Relaxed structures: Ga2AlPAs2

In Ga2AlPAs2, every P atom was replaced by N or Sb. Each began in the structure of Ga2AlPAs2, and the atoms and the lattice relaxed within its symmetry.

Ga2AlPAs2 (I-4m2), relaxed in PBEsol (VASP):
{"group": "I-4m2", "cell": {"a": 3.957, "c": 16.769}, "sites": [["Al", "2b", 0, 0, 0.5], ["As", "4f", 0, 0.5, 0.0856], ["Ga", "4e", 0, 0, 0.171], ["P", "2d", 0, 0.5, 0.75]]}

Ga2AlPAs2 (I-4m2), relaxed in PBE (GPAW):
{"group": "I-4m2", "cell": {"a": 4.021, "c": 17.022}, "sites": [["Al", "2b", 0, 0, 0.5], ["As", "4f", 0, 0.5, 0.0844], ["Ga", "4e", 0, 0, 0.1703], ["P", "2d", 0, 0.5, 0.75]]}

Ga2AlPAs2 (I-4m2), relaxed in rSCAN (GPAW):
{"group": "I-4m2", "cell": {"a": 3.97, "c": 16.818}, "sites": [["Al", "2b", 0, 0, 0.5], ["As", "4f", 0, 0.5, 0.0848], ["Ga", "4e", 0, 0, 0.1703], ["P", "2d", 0, 0.5, 0.75]]}

Ga2AlNAs2 (I-4m2), relaxed in PBEsol (VASP):
{"group": "I-4m2", "cell": {"a": 3.744, "c": 15.759}, "sites": [["Al", "2b", 0, 0, 0.5], ["As", "4f", 0, 0.5, 0.0952], ["Ga", "4e", 0, 0, 0.1901], ["N", "2d", 0, 0.5, 0.75]]}

Ga2AlNAs2 (I-4m2), relaxed in PBE (GPAW):
{"group": "I-4m2", "cell": {"a": 3.801, "c": 16.001}, "sites": [["Al", "2b", 0, 0, 0.5], ["As", "4f", 0, 0.5, 0.0938], ["Ga", "4e", 0, 0, 0.189], ["N", "2d", 0, 0.5, 0.75]]}

Ga2AlSbAs2 (I-4m2), relaxed in PBEsol (VASP):
{"group": "I-4m2", "cell": {"a": 4.128, "c": 17.365}, "sites": [["Al", "2b", 0, 0, 0.5], ["As", "4f", 0, 0.5, 0.079], ["Ga", "4e", 0, 0, 0.1587], ["Sb", "2d", 0, 0.5, 0.75]]}

Ga2AlSbAs2 (I-4m2), relaxed in rSCAN (GPAW):
{"group": "I-4m2", "cell": {"a": 4.131, "c": 17.41}, "sites": [["Al", "2b", 0, 0, 0.5], ["As", "4f", 0, 0.5, 0.0786], ["Ga", "4e", 0, 0, 0.1589], ["Sb", "2d", 0, 0.5, 0.75]]}
